Relaxed structures: EuFe4Al8

One point defect at a time was put into EuFe4Al8: Al vacancy (10-fold site); Fe vacancy; O interstitial. The perfect cell has 26 atoms. Its lattice was held, and the atoms relaxed.

EuFe4Al8 (I4/mmm), spin-polarized, relaxed in PBEsol:
{"group": "I4/mmm", "cell": {"a": 8.672, "c": 4.978}, "sites": [["Al", "8i", 0, 0.3391, 0], ["Al", "8j", 0, 0.2232, 0.5], ["Eu", "2a", 0, 0, 0], ["Fe", "8f", 0.25, 0.25, 0.25]]}

EuFe4Al8 (started in I4/mmm), spin-polarized, relaxed in r2SCAN:
{"group": "Immm", "cell": {"a": 5.008, "b": 8.816, "c": 8.816}, "sites": [["Al", "4g", 0, 0.3417, 0], ["Al", "4h", 0, 0.2731, 0.5], ["Al", "4i", 0, 0, 0.3416], ["Al", "4j", 0, 0.5, 0.273], ["Eu", "2a", 0, 0, 0], ["Fe", "8k", 0.25, 0.25, 0.25]]}

A neutral Al vacancy (10-fold site) in EuFe4Al8 (I4/mmm), 26-atom cell, spin-polarized, relaxed in PBEsol:
25
Lattice="-4.3362 4.3362 2.4888 4.3362 4.3362 2.4888 4.3362 4.3362 -7.4664" pbc="T T T"
Al 2.342 4.336 -4.978
Al 4.33 6.268 -4.982
Al 2.934 8.639 -4.976
Fe 2.162 2.189 -3.711
Fe 2.167 6.486 -3.725
Fe 6.503 6.523 -3.741
Fe 2.16 10.769 -3.747
Al -0.006 6.741 -2.484
Al 4.328 7.261 -2.486
Al 1.935 8.672 -2.489
Al 4.328 10.084 -2.492
Al 1.431 4.336 -2.302
Fe 2.16 6.576 -1.231
Al 0.08 2.964 -0.003
Al 0.08 5.709 0.003
Al 4.291 6.251 0.005
Eu -0.009 8.66 0.029
Al 2.934 8.706 -0.002
Fe -2.181 6.438 1.246
Fe 2.155 6.57 1.243
Al 1.431 4.336 2.302
Eu 4.327 4.349 2.46
Al -0.045 6.758 2.484
Al 1.972 8.672 2.489
Fe 2.162 6.483 3.711

A neutral Al vacancy (10-fold site) in EuFe4Al8 (I4/mmm), 26-atom cell, spin-polarized, relaxed in r2SCAN:
25
Lattice="-4.4082 4.4082 2.5038 4.4082 4.4082 2.5038 4.4082 4.4082 -7.5113" pbc="T T T"
Al 2.358 4.408 -5.008
Al 4.4 6.398 -5.013
Al 3.002 8.798 -5.005
Fe 2.195 6.595 -3.751
Fe 6.603 6.63 -3.76
Fe 2.2 10.976 -3.758
Fe 2.207 2.225 -3.743
Eu 4.386 4.406 -2.463
Al -0.008 6.827 -2.498
Al 4.396 7.418 -2.506
Al 1.983 8.816 -2.504
Al 4.396 10.214 -2.501
Al 1.404 4.408 -2.334
Fe 2.2 6.657 -1.25
Al 0.07 3.04 0.001
Al 0.07 5.777 -0.001
Al 4.393 6.4 0.003
Al 3.002 8.835 -0.003
Fe -2.197 6.579 1.251
Fe 2.211 6.645 1.253
Al 1.404 4.408 2.334
Eu 4.386 4.41 2.463
Al -0.015 6.825 2.501
Al 2.022 8.816 2.504
Fe 2.207 6.591 3.743

A neutral Fe vacancy in EuFe4Al8 (I4/mmm), 26-atom cell, spin-polarized, relaxed in PBEsol:
25
Lattice="-4.3362 4.3362 2.4888 4.3362 4.3362 2.4888 4.3362 4.3362 -7.4664" pbc="T T T"
Al 2.423 4.356 -4.966
Al 4.372 6.3 -4.973
Al 5.715 8.697 -4.913
Fe 2.168 2.168 -3.733
Fe 2.175 6.547 -3.718
Fe 6.503 6.509 -3.686
Al 1.389 4.348 -2.491
Eu 4.336 4.336 -2.489
Al 0.011 6.752 -2.482
Al 4.332 7.293 -2.493
Al 1.97 8.719 -2.48
Al 4.367 10.07 -2.433
Fe 2.168 6.504 -1.244
Al -0.031 2.939 -0.056
Eu 0 0 0
Al 2.366 4.289 -0.009
Al 0.005 5.715 0.004
Al 4.325 6.256 -0.007
Al 2.947 8.661 0.002
Fe -2.168 2.168 1.244
Fe -2.167 6.5 1.197
Fe 2.161 6.462 1.229
Al -1.379 4.311 2.424
Al -0.036 6.708 2.484
Al 1.913 8.652 2.478

A neutral Fe vacancy in EuFe4Al8 (I4/mmm), 26-atom cell, spin-polarized, relaxed in r2SCAN (doubtful):
25
Lattice="-4.4082 4.4082 2.5038 4.4082 4.4082 2.5038 4.4082 4.4082 -7.5113" pbc="T T T"
Al 2.43 4.422 -4.996
Al 4.448 6.416 -5.019
Al 5.776 8.851 -4.953
Fe 2.204 2.204 -3.756
Fe 2.211 6.649 -3.747
Al 1.392 4.427 -2.508
Eu 4.408 4.408 -2.504
Al 0.013 6.825 -2.499
Al 4.394 7.432 -2.514
Al 2.021 8.852 -2.51
Al 4.447 10.197 -2.47
Fe 2.199 2.214 -1.286
Fe 2.204 6.612 -1.252
Fe 2.209 11.011 -1.218
Eu 0 0 0
Al -0.039 3.028 -0.034
Al 2.387 4.372 0.007
Al 0.014 5.793 0.01
Al 4.395 6.4 -0.004
Al 3.016 8.798 0.004
Fe 2.197 6.575 1.244
Fe -2.204 2.204 1.252
Al -1.367 4.374 2.449
Al -0.04 6.808 2.515
Al 1.978 8.802 2.492
